Relaxed structures: TaNbO5

In TaNbO5, every Nb atom was replaced by V or Sb. Each began in the structure of TaNbO5, and the atoms and the lattice relaxed within its symmetry.

TaNbO5 (P2/m), relaxed in PBEsol:
{"group": "P2/m", "cell": {"a": 3.838, "b": 3.852, "c": 13.019, "beta": 90.67}, "sites": [["Nb", "2m", 0.4883, 0, 0.1458], ["O", "1c", 0, 0, 0.5], ["O", "1d", 0.5, 0, 0], ["O", "2m", 0.0222, 0, 0.8145], ["O", "2m", 0.4847, 0, 0.3154], ["O", "2n", 0.0194, 0.5, 0.6504], ["O", "2n", 0.458, 0.5, 0.1485], ["Ta", "2m", 0.011, 0, 0.646]]}

TaVO5 (P2/m), unstable to distortion according to a learned potential, relaxed in PBEsol:
{"group": "P2/m", "cell": {"a": 3.823, "b": 3.659, "c": 12.508, "beta": 93.6}, "sites": [["O", "1c", 0, 0, 0.5], ["O", "1d", 0.5, 0, 0], ["O", "2m", 0.0872, 0, 0.1755], ["O", "2m", 0.386, 0, 0.6969], ["O", "2n", 0.2104, 0.5, 0.3649], ["O", "2n", 0.4226, 0.5, 0.855], ["Ta", "2m", 0.0939, 0, 0.3521], ["V", "2m", 0.4863, 0, 0.8585]]}

TaSbO5 (P2/m), unstable to distortion according to a learned potential, relaxed in PBEsol:
{"group": "P2/m", "cell": {"a": 3.851, "b": 3.813, "c": 13.028, "beta": 93.16}, "sites": [["O", "1c", 0, 0, 0.5], ["O", "1d", 0.5, 0, 0], ["O", "2m", 0.0401, 0, 0.1894], ["O", "2m", 0.4314, 0, 0.6892], ["O", "2n", 0.1226, 0.5, 0.3614], ["O", "2n", 0.4589, 0.5, 0.8454], ["Sb", "2m", 0.469, 0, 0.8538], ["Ta", "2m", 0.0607, 0, 0.3557]]}

TaVO5 (P2/m), held on the lattice of TaNbO5, relaxed in PBEsol:
{"group": "P2/m", "cell": {"a": 3.838, "b": 3.852, "c": 13.019, "beta": 90.68}, "sites": [["O", "1c", 0, 0, 0.5], ["O", "1d", 0.5, 0, 0], ["O", "2m", 0.0576, 0, 0.8262], ["O", "2m", 0.457, 0, 0.3073], ["O", "2n", 0.056, 0.5, 0.6528], ["O", "2n", 0.4608, 0.5, 0.1422], ["Ta", "2m", 0.0273, 0, 0.6484], ["V", "2m", 0.4836, 0, 0.8622]]}
